Relaxed structures: V6MoFe

One point defect at a time was put into V6MoFe: V vacancy (site 1 of 3); Fe-on-V antisite (site 2 of 3); Mo vacancy. The perfect cell has 32 atoms. Its lattice was held, and the atoms relaxed.

A neutral V vacancy (site 1 of 3) in V6MoFe (P4/mmm), 32-atom cell, relaxed in r2SCAN:
{"group": "I4/mmm", "cell": {"a": 8.356, "c": 11.91}, "sites": [["Fe", "8h", 0.2485, 0.2485, 0.5], ["Mo", "4d", 0, 0.5, 0.25], ["Mo", "4e", 0, 0, 0.2513], ["V", "2b", 0, 0, 0.5], ["V", "4c", 0, 0.5, 0], ["V", "8f", 0.25, 0.25, 0.25], ["V", "16n", 0, 0.2444, 0.1165], ["V", "16n", 0, 0.2514, 0.3771]]}

A neutral V vacancy (site 1 of 3) in V6MoFe (P4/mmm), 32-atom cell, relaxed in PBEsol:
{"group": "I4/mmm", "cell": {"a": 8.307, "c": 11.807}, "sites": [["Fe", "8h", 0.248, 0.248, 0.5], ["Mo", "4d", 0, 0.5, 0.25], ["Mo", "4e", 0, 0, 0.2506], ["V", "2b", 0, 0, 0.5], ["V", "4c", 0, 0.5, 0], ["V", "8f", 0.25, 0.25, 0.25], ["V", "16n", 0, 0.2446, 0.117], ["V", "16n", 0, 0.2511, 0.3767]]}

A neutral Fe-on-V antisite (site 2 of 3) in V6MoFe (P4/mmm), 32-atom cell, relaxed in r2SCAN:
{"group": "I4/mmm", "cell": {"a": 8.356, "c": 11.91}, "sites": [["Fe", "2a", 0, 0, 0], ["Fe", "4d", 0, 0.5, 0.25], ["Fe", "4e", 0, 0, 0.2479], ["Mo", "8h", 0.2498, 0.2498, 0], ["V", "2b", 0, 0, 0.5], ["V", "4c", 0, 0.5, 0], ["V", "8f", 0.25, 0.25, 0.25], ["V", "16n", 0, 0.2472, 0.1275], ["V", "16n", 0, 0.2512, 0.371]]}

A neutral Fe-on-V antisite (site 2 of 3) in V6MoFe (P4/mmm), 32-atom cell, relaxed in PBEsol:
{"group": "I4/mmm", "cell": {"a": 8.307, "c": 11.807}, "sites": [["Fe", "2a", 0, 0, 0], ["Fe", "4d", 0, 0.5, 0.25], ["Fe", "4e", 0, 0, 0.2483], ["Mo", "8h", 0.2494, 0.2494, 0], ["V", "2b", 0, 0, 0.5], ["V", "4c", 0, 0.5, 0], ["V", "8f", 0.25, 0.25, 0.25], ["V", "16n", 0, 0.2477, 0.1275], ["V", "16n", 0, 0.251, 0.3716]]}

A neutral Mo vacancy in V6MoFe (P4/mmm), 32-atom cell, relaxed in r2SCAN:
{"group": "I4/mmm", "cell": {"a": 8.356, "c": 11.91}, "sites": [["Fe", "8f", 0.25, 0.25, 0.25], ["Mo", "2a", 0, 0, 0], ["Mo", "4c", 0, 0.5, 0], ["V", "4d", 0, 0.5, 0.25], ["V", "4e", 0, 0, 0.2479], ["V", "8h", 0.2465, 0.2465, 0], ["V", "16n", 0, 0.2391, 0.3765], ["V", "16n", 0, 0.254, 0.1314]]}

A neutral Mo vacancy in V6MoFe (P4/mmm), 32-atom cell, relaxed in PBEsol:
{"group": "I4/mmm", "cell": {"a": 8.307, "c": 11.807}, "sites": [["Fe", "8f", 0.25, 0.25, 0.25], ["Mo", "2a", 0, 0, 0], ["Mo", "4c", 0, 0.5, 0], ["V", "4d", 0, 0.5, 0.25], ["V", "4e", 0, 0, 0.2485], ["V", "8h", 0.2473, 0.2473, 0], ["V", "16n", 0, 0.24, 0.3764], ["V", "16n", 0, 0.2534, 0.1306]]}
